Relaxed structures: FeNiF4

In FeNiF4, every F atom was replaced by H, Cl or Br. Each began in the structure of FeNiF4, and the atoms and the lattice relaxed within its symmetry.

FeNiF4 (Cmmm), spin-polarized, relaxed in PBE:
{"group": "Cmmm", "cell": {"a": 6.667, "b": 6.743, "c": 3.207}, "sites": [["F", "4h", 0.1998, 0, 0.5], ["F", "4i", 0, 0.2993, 0], ["Fe", "2c", 0, 0.5, 0.5], ["Ni", "2a", 0, 0, 0]]}
